Relaxed structures: SrH2O2

In SrH2O2, one Sr atom in 8 was replaced by Ca, Sc or Ba. All runs used one cell of 40 atoms, in which the atoms and the lattice relaxed.

SrH2O2 (Pnma), relaxed in HSE06:
{"group": "Pnma", "cell": {"a": 9.971, "b": 3.932, "c": 6.051}, "sites": [["H", "4c", 0.0352, 0.75, 0.3715], ["H", "4c", 0.0926, 0.75, 0.6886], ["O", "4c", 0.1035, 0.75, 0.8474], ["O", "4c", 0.1315, 0.75, 0.3674], ["Sr", "4c", 0.1591, 0.25, 0.0986]]}

SrH2O2 (Pnma), relaxed in PBEsol:
{"group": "Pnma", "cell": {"a": 9.784, "b": 3.88, "c": 5.923}, "sites": [["H", "4c", 0.0245, 0.75, 0.3723], ["H", "4c", 0.0949, 0.75, 0.6805], ["O", "4c", 0.1062, 0.75, 0.8471], ["O", "4c", 0.1242, 0.75, 0.3788], ["Sr", "4c", 0.1583, 0.25, 0.1045]]}

Ca substituting for Sr in SrH2O2 (Pnma), 1 in 8, relaxed in HSE06:
40
Lattice="0.0243 3.8967 6.0251 0.0243 -3.8967 6.0251 9.9958 0 0.0397" pbc="T T T"
H 9.114 0.974 1.885
O 1.383 -0.855 2.091
H 0.424 -0.839 2.149
O 4.09 0.974 2.18
Sr 6.606 0.974 2.482
Sr 3.403 -0.962 3.625
O 8.735 0.974 3.821
H 9.694 0.974 3.785
O 6.042 -0.978 3.999
H 0.912 -1.012 4.116
H 5.938 -0.982 4.96
H 5.938 2.93 4.96
O 1.046 -1.036 5.071
O 1.046 2.985 5.071
O 3.566 -2.923 5.318
O 3.688 0.974 5.275
H 4.648 0.974 5.283
H 4.522 -2.923 5.4
Sr 8.426 -0.974 5.461
Sr 8.426 2.922 5.461
Ca 1.523 -2.923 6.508
Sr 1.609 0.974 6.614
O 9.092 -2.923 6.944
H 5.403 -1.025 6.882
O 6.363 -0.977 6.873
O 6.363 2.925 6.873
H 5.403 2.974 6.882
O 9.016 0.974 6.969
H 4.003 -2.923 7.246
H 4.087 0.974 7.205
H 9.09 0.974 7.935
O 1.407 -1.094 8.116
H 0.448 -1.109 8.174
O 3.996 0.974 8.168
Sr 6.607 0.974 8.497
Sr 3.428 -0.986 9.65
O 8.721 0.974 9.846
H 9.681 0.974 9.859
O 6.066 -0.97 10.024
H 0.936 -0.937 10.141

Ca substituting for Sr in SrH2O2 (Pnma), 1 in 8, relaxed in PBEsol:
40
Lattice="0.0045 3.8498 5.8922 0.0045 -3.8498 5.8922 9.7518 0 0.0075" pbc="T T T"
H 8.871 0.962 1.885
O 1.247 -0.857 2.146
H 0.271 -0.846 2.119
O 3.883 0.962 2.067
Sr 6.429 0.962 2.352
Sr 3.317 -0.954 3.562
O 8.581 0.962 3.659
H 9.557 0.962 3.661
O 5.912 -0.961 3.872
H 0.91 -1.005 4.007
H 5.801 -0.965 4.859
H 5.801 2.89 4.859
O 1.041 -1.038 4.988
O 1.041 2.963 4.988
H 4.634 0.962 5.143
O 3.566 -2.887 5.224
H 4.543 -2.887 5.223
O 3.659 0.962 5.196
Sr 8.216 -0.964 5.287
Sr 8.216 2.889 5.287
Ca 1.51 -2.887 6.454
Sr 1.547 0.962 6.51
O 6.093 -0.969 6.618
O 6.093 2.894 6.618
H 5.119 -1.001 6.689
H 5.119 2.926 6.689
O 8.813 -2.887 6.787
O 8.733 0.962 6.806
H 3.884 -2.887 6.967
H 3.951 0.962 6.962
H 8.838 0.962 7.796
O 3.837 0.962 7.949
H 0.276 -1.079 8.011
O 1.252 -1.068 8.038
Sr 6.422 0.962 8.24
Sr 3.322 -0.971 9.454
O 8.556 0.962 9.549
H 9.527 0.962 9.653
O 5.916 -0.964 9.764
H 0.915 -0.92 9.899

Ca substituting for Sr in SrH2O2 (Pnma), 1 in 8, relaxed in r2SCAN:
40
Lattice="0.0012 3.8837 6.0084 0.0012 -3.8837 6.0084 9.8001 0 0.0022" pbc="T T T"
H 8.955 0.971 1.868
O 1.277 -0.864 2.132
O 3.897 0.971 2.108
H 0.314 -0.868 2.152
Sr 6.474 0.971 2.407
Sr 3.313 -0.963 3.617
H 9.561 0.971 3.734
O 8.598 0.971 3.776
O 5.938 -0.971 3.944
H 0.867 -1.028 4.137
H 5.787 -0.975 4.905
H 5.787 2.916 4.905
O 1.042 -1.047 5.09
O 1.042 2.989 5.09
O 3.658 0.971 5.249
H 4.621 0.971 5.241
O 3.558 -2.913 5.286
H 4.521 -2.913 5.332
Sr 8.236 -0.973 5.403
Sr 8.236 2.915 5.403
Ca 1.531 -2.913 6.57
Sr 1.572 0.971 6.618
H 5.178 -1.002 6.815
O 6.141 -0.975 6.792
H 5.178 2.944 6.815
O 6.141 2.916 6.792
O 8.85 -2.913 6.912
O 8.778 0.971 6.936
H 3.932 -2.913 7.146
H 4.007 0.971 7.147
H 8.915 0.971 7.9
O 1.279 -1.078 8.141
O 3.854 0.971 8.107
H 0.315 -1.074 8.16
Sr 6.467 0.971 8.414
Sr 3.314 -0.979 9.625
O 8.574 0.971 9.778
H 9.536 0.971 9.836
O 5.939 -0.971 9.953
H 0.868 -0.914 10.145

Sc substituting for Sr in SrH2O2 (Pnma), 1 in 8, spin-polarized, relaxed in HSE06:
40
Lattice="0.1296 3.8643 6.1503 0.1296 -3.8643 6.1503 10.4349 0 0.2129" pbc="T T T"
H 3.881 0.966 1.645
O 1.857 -0.565 1.712
H 9.66 0.966 1.99
H 1.064 -0.733 2.237
O 4.512 0.966 2.363
Sr 6.903 0.966 2.848
Sr 3.592 -0.965 3.711
H 10.012 0.966 3.984
O 9.058 0.966 4.088
H 0.913 -1.635 4.252
O 6.149 -0.961 4.256
O 1.125 -1.245 5.123
O 1.125 3.177 5.123
H 6.197 -1.024 5.214
H 6.197 2.956 5.214
O 3.736 0.966 5.387
H 4.696 0.966 5.389
O 3.492 -2.898 5.514
Sr 8.91 -0.979 5.768
Sr 8.91 2.911 5.768
H 4.348 -2.898 5.947
Sc 1.586 -2.898 6.446
Sr 1.753 0.966 6.721
O 9.662 0.966 7.123
O 9.938 -2.898 7.186
H 6.011 -1.172 7.221
H 6.011 3.104 7.221
O 6.959 -1.013 7.267
O 6.959 2.946 7.267
H 4.387 0.966 7.488
O 1.987 -1.367 7.863
H 9.767 0.966 8.083
H 1.193 -1.199 8.388
O 4.416 0.966 8.449
Sr 6.959 0.966 8.888
Sr 3.722 -0.967 9.861
H 9.84 0.966 9.962
O 8.946 0.966 10.346
O 6.279 -0.972 10.406
H 1.043 -0.297 10.402

Sc substituting for Sr in SrH2O2 (Pnma), 1 in 8, spin-polarized, relaxed in r2SCAN:
40
Lattice="0.1241 3.8626 6.0866 0.1241 -3.8626 6.0866 10.0618 0 0.2092" pbc="T T T"
H 3.697 0.966 1.639
O 1.723 -0.548 1.765
H 9.308 0.966 2.006
H 0.914 -0.72 2.273
O 4.339 0.966 2.352
Sr 6.751 0.966 2.691
Sr 3.466 -0.96 3.716
O 8.899 0.966 3.952
H 9.861 0.966 3.987
H 0.901 -1.655 4.218
O 6.067 -0.945 4.187
O 1.097 -1.225 5.085
O 1.097 3.156 5.085
H 5.981 -0.996 5.151
H 5.981 2.928 5.151
H 4.665 0.966 5.346
O 3.702 0.966 5.399
O 3.436 -2.897 5.526
Sr 8.525 -0.971 5.611
Sr 8.525 2.903 5.611
H 4.31 -2.897 5.93
Sc 1.497 -2.897 6.415
Sr 1.709 0.966 6.746
O 9.455 -2.897 7.119
O 6.56 -1.009 7.096
O 9.185 0.966 7.075
O 6.56 2.94 7.096
H 5.615 -1.192 7.17
H 5.615 3.123 7.17
H 4.254 0.966 7.377
O 1.847 -1.383 7.851
H 9.336 0.966 8.033
O 4.176 0.966 8.343
H 1.038 -1.211 8.359
Sr 6.752 0.966 8.692
Sr 3.59 -0.971 9.803
H 9.679 0.966 9.822
O 8.745 0.966 10.135
O 6.191 -0.986 10.274
H 1.025 -0.277 10.305

Ba substituting for Sr in SrH2O2 (Pnma), 1 in 8, relaxed in HSE06:
40
Lattice="0.0096 3.9711 6.0894 0.0096 -3.9711 6.0894 10.0737 0 0.016" pbc="T T T"
H 9.09 0.993 1.905
O 4.035 0.993 2.132
H 0.374 -1.116 2.341
O 1.334 -1.104 2.311
Sr 6.65 0.993 2.442
Sr 3.478 -1.002 3.635
O 8.709 0.993 3.876
H 9.669 0.993 3.9
O 6.084 -0.996 3.967
H 0.955 -0.937 4.186
H 5.977 -0.992 4.927
H 5.977 2.977 4.927
O 3.796 -2.978 5.23
H 4.756 -2.978 5.235
O 1.006 -0.903 5.151
O 1.006 2.889 5.151
O 3.704 0.993 5.26
H 4.663 0.993 5.305
Sr 8.459 -0.983 5.497
Sr 8.459 2.969 5.497
Ba 1.613 -2.978 6.708
Sr 1.606 0.993 6.676
H 5.422 -0.96 6.873
O 6.381 -0.982 6.91
H 5.422 2.946 6.873
O 6.381 2.967 6.91
O 8.933 -2.978 7.041
O 9.03 0.993 7.029
H 4.126 0.993 7.238
H 4.184 -2.978 7.265
H 9.147 0.993 7.987
O 4.046 0.993 8.201
H 0.383 -0.87 8.43
O 1.343 -0.881 8.4
Sr 6.664 0.993 8.538
Sr 3.488 -0.983 9.724
H 9.704 0.993 9.909
O 8.746 0.993 9.977
O 6.093 -0.99 10.056
H 0.965 -1.049 10.275

Ba substituting for Sr in SrH2O2 (Pnma), 1 in 8, relaxed in PBEsol:
40
Lattice="0.0111 3.9183 5.955 0.0111 -3.9183 5.955 9.871 0 0.0185" pbc="T T T"
H 8.885 0.98 1.908
O 3.933 0.98 2.095
H 0.251 -1.099 2.273
O 1.227 -1.092 2.315
Sr 6.502 0.98 2.365
Sr 3.404 -0.986 3.603
O 8.614 0.98 3.714
H 9.586 0.98 3.82
O 5.99 -0.986 3.895
H 0.952 -0.937 4.034
H 5.88 -0.981 4.881
H 5.88 2.941 4.881
O 1.029 -0.882 5.025
O 1.029 2.842 5.025
H 4.767 -2.939 5.136
O 3.793 -2.939 5.206
O 3.718 0.98 5.224
H 4.694 0.98 5.2
Sr 8.299 -0.971 5.34
Sr 8.299 2.93 5.34
Ba 1.567 -2.939 6.587
Sr 1.58 0.98 6.564
H 5.209 -0.952 6.721
O 6.185 -0.968 6.696
H 5.209 2.911 6.721
O 6.185 2.927 6.696
O 8.733 -2.939 6.882
O 8.826 0.98 6.872
H 4.021 0.98 7.041
H 4.072 -2.939 7.066
H 8.94 0.98 7.856
O 3.927 0.98 8.029
H 0.262 -0.86 8.228
O 1.238 -0.867 8.27
Sr 6.521 0.98 8.32
Sr 3.415 -0.973 9.558
O 8.651 0.98 9.684
H 9.627 0.98 9.658
O 6.001 -0.973 9.85
H 0.963 -1.022 9.989

Ba substituting for Sr in SrH2O2 (Pnma), 1 in 8, relaxed in r2SCAN:
40
Lattice="0.0131 3.9551 6.0774 0.0131 -3.9551 6.0774 9.9233 0 0.0219" pbc="T T T"
H 8.968 0.989 1.902
O 3.96 0.989 2.144
H 0.29 -1.095 2.324
O 1.255 -1.102 2.318
Sr 6.556 0.989 2.434
Sr 3.405 -0.995 3.66
O 8.637 0.989 3.845
H 9.599 0.989 3.904
O 6.023 -0.994 3.976
H 0.92 -0.931 4.16
H 5.868 -0.991 4.934
H 5.868 2.969 4.934
O 1.036 -0.888 5.124
O 1.036 2.866 5.124
H 4.761 -2.966 5.227
O 3.798 -2.966 5.251
O 3.714 0.989 5.28
H 4.677 0.989 5.301
Sr 8.325 -0.98 5.468
Sr 8.325 2.957 5.468
Ba 1.597 -2.966 6.704
Sr 1.606 0.989 6.687
H 5.279 -0.962 6.869
O 6.242 -0.978 6.891
H 5.279 2.94 6.869
O 6.242 2.956 6.891
O 8.783 -2.966 7.028
O 8.875 0.989 7.014
H 4.087 0.989 7.232
H 4.143 -2.966 7.265
H 9.036 0.989 7.969
O 3.95 0.989 8.192
H 0.303 -0.883 8.401
O 1.268 -0.876 8.395
Sr 6.577 0.989 8.51
Sr 3.418 -0.982 9.738
O 8.675 0.989 9.942
H 9.637 0.989 9.872
O 6.036 -0.983 10.053
H 0.933 -1.047 10.237
